Mg2ScPd (F-43m)

The starting structure is a calculated one from the Open Quantum Materials Database.

Method
Structure relaxed by r2SCAN in the program VASP. Also run on that structure: the hybrid HSE06 (VASP). Relaxed separately: PBEsol (VASP) and the machine-learned potential PET-OMat-S.

Computing times, on virtual CPUs of a shared Intel Xeon server
Method | k-points | One run
r2SCAN (VASP) | 10×10×10 | not given
r2SCAN (GPAW) | 10×10×10 | 10 min on 8 CPUs
PBEsol (VASP) | 10×10×10 | not given
v2-sregTM (VASP) | 10×10×10 | not given
r2SCAN+rVV10 (VASP) | 10×10×10 | not given
HSE06 (VASP) | 10×10×10 | not given
PET-OMat-S | n/a | under 1 s on 1 CPU
One run is the wall time to compute the 4-atom cell from scratch, at fixed geometry with those k-points, plus any analysis of its bands, orbitals and charges, which differs between methods. HSE06 (VASP) takes its exact exchange from every second k-point along each axis.

The Fermi velocity is from interpolated bands, which at times puts it 10 to 20% too low. HSE06 tends to make a metal's bands too wide and its moments too large, so a GGA is often nearer to measurement. The density of states is a broadened average over interpolated bands, and can be 20% or more from the value at the Fermi level itself.

Properties
Formation energy (eV/atom): r2SCAN gives −0.415, PBEsol gives −0.391, PET-OMat-S gives −0.392
Volume per atom (Å³): r2SCAN gives 18.78, PBEsol gives 18.43, PET-OMat-S gives 18.98
Bulk modulus (GPa): PBEsol gives 75, PET-OMat-S gives 68
Density of states at E_F (states/eV per atom): r2SCAN gives 0.76, HSE06 gives 0.61, PBEsol gives 0.86
Shear modulus (GPa): PBEsol gives 27, PET-OMat-S gives 19
Debye temperature from elasticity (K): PBEsol gives 308, PET-OMat-S gives 262
Highest phonon at Γ (cm⁻¹): PBEsol gives 293, PET-OMat-S gives 281
Mean Fermi velocity (10⁵ m/s): r2SCAN gives 3.9, HSE06 gives 5.0, PBEsol gives 3.5

It has no band gap in r2SCAN. It has none in HSE06 either.

Stability
At 0 K, PBEsol finds no imaginary vibration at the zone centre.

Structure
The crystal is cubic (F-43m). Its primitive cell in POSCAR format:
Mg2ScPd
1.0
0 3.3492 3.3492
3.3492 0 3.3492
3.3492 3.3492 0
Mg Sc Pd
2 1 1
Direct
0.5 0.5 0.5
0.75 0.75 0.75
0 0 0
0.25 0.25 0.25